Relaxed structures: FeCoHfSi2

In FeCoHfSi2, one Co atom in 5 was replaced by Mn, Ga or Au. All runs used one cell of 25 atoms, in which the atoms and the lattice relaxed.

FeCoHfSi2 (I-4m2), relaxed in PBEsol:
{"group": "I-4m2", "cell": {"a": 3.751, "c": 9.317}, "sites": [["Co", "2c", 0, 0.5, 0.25], ["Fe", "2d", 0, 0.5, 0.75], ["Hf", "2a", 0, 0, 0], ["Si", "4e", 0, 0, 0.3746]]}

Mn substituting for Co in FeCoHfSi2 (I-4m2), 1 in 5, spin-polarized, relaxed in PBEsol:
{"group": "I-4", "cell": {"a": 8.373, "c": 9.409}, "sites": [["Co", "8g", 0.1003, 0.8009, 0.2508], ["Fe", "2c", 0, 0.5, 0.25], ["Fe", "8g", 0.0984, 0.7968, 0.7474], ["Hf", "2a", 0, 0, 0], ["Hf", "8g", 0.099, 0.3013, 0.4974], ["Mn", "2d", 0, 0.5, 0.75], ["Si", "4e", 0, 0, 0.3754], ["Si", "8g", 0.1007, 0.2978, 0.128], ["Si", "8g", 0.1008, 0.2957, 0.8803]]}

Mn substituting for Co in FeCoHfSi2 (I-4m2), 1 in 5, spin-polarized, relaxed in r2SCAN:
{"group": "I-4", "cell": {"a": 8.403, "c": 9.451}, "sites": [["Co", "8g", 0.0998, 0.8013, 0.2511], ["Fe", "2c", 0, 0.5, 0.25], ["Fe", "8g", 0.0977, 0.7953, 0.7467], ["Hf", "2a", 0, 0, 0], ["Hf", "8g", 0.0989, 0.3003, 0.4956], ["Mn", "2d", 0, 0.5, 0.75], ["Si", "4e", 0, 0, 0.375], ["Si", "8g", 0.1014, 0.2972, 0.1293], ["Si", "8g", 0.1019, 0.2929, 0.8819]]}

Ga substituting for Co in FeCoHfSi2 (I-4m2), 1 in 5, relaxed in PBEsol:
{"group": "I-4", "cell": {"a": 8.342, "c": 9.555}, "sites": [["Co", "8g", 0.0993, 0.8017, 0.252], ["Fe", "2c", 0, 0.5, 0.25], ["Fe", "8g", 0.0964, 0.7921, 0.7455], ["Ga", "2d", 0, 0.5, 0.75], ["Hf", "2a", 0, 0, 0], ["Hf", "8g", 0.0983, 0.299, 0.4927], ["Si", "4e", 0, 0, 0.3762], ["Si", "8g", 0.1019, 0.2965, 0.1297], ["Si", "8g", 0.1043, 0.2864, 0.8878]]}

Ga substituting for Co in FeCoHfSi2 (I-4m2), 1 in 5, relaxed in r2SCAN:
{"group": "I-4", "cell": {"a": 8.376, "c": 9.553}, "sites": [["Co", "8g", 0.0991, 0.8015, 0.2519], ["Fe", "2c", 0, 0.5, 0.25], ["Fe", "8g", 0.0968, 0.7926, 0.7457], ["Ga", "2d", 0, 0.5, 0.75], ["Hf", "2a", 0, 0, 0], ["Hf", "8g", 0.0984, 0.2984, 0.4927], ["Si", "4e", 0, 0, 0.3755], ["Si", "8g", 0.1019, 0.2969, 0.1298], ["Si", "8g", 0.1044, 0.2862, 0.887]]}

Au substituting for Co in FeCoHfSi2 (I-4m2), 1 in 5, relaxed in PBEsol:
{"group": "I-4", "cell": {"a": 8.42, "c": 9.468}, "sites": [["Au", "2d", 0, 0.5, 0.75], ["Co", "8g", 0.0971, 0.7999, 0.2531], ["Fe", "2c", 0, 0.5, 0.25], ["Fe", "8g", 0.0995, 0.7987, 0.7475], ["Hf", "2a", 0, 0, 0], ["Hf", "8g", 0.0989, 0.297, 0.4936], ["Si", "4e", 0, 0, 0.3759], ["Si", "8g", 0.1007, 0.2989, 0.1274], ["Si", "8g", 0.1063, 0.2838, 0.8829]]}

Au substituting for Co in FeCoHfSi2 (I-4m2), 1 in 5, relaxed in r2SCAN:
{"group": "I-4", "cell": {"a": 8.456, "c": 9.469}, "sites": [["Au", "2d", 0, 0.5, 0.75], ["Co", "8g", 0.0972, 0.7999, 0.2526], ["Fe", "2c", 0, 0.5, 0.25], ["Fe", "8g", 0.0996, 0.7989, 0.7477], ["Hf", "2a", 0, 0, 0], ["Hf", "8g", 0.0992, 0.2959, 0.4929], ["Si", "4e", 0, 0, 0.3752], ["Si", "8g", 0.1009, 0.2991, 0.1279], ["Si", "8g", 0.1063, 0.284, 0.8825]]}
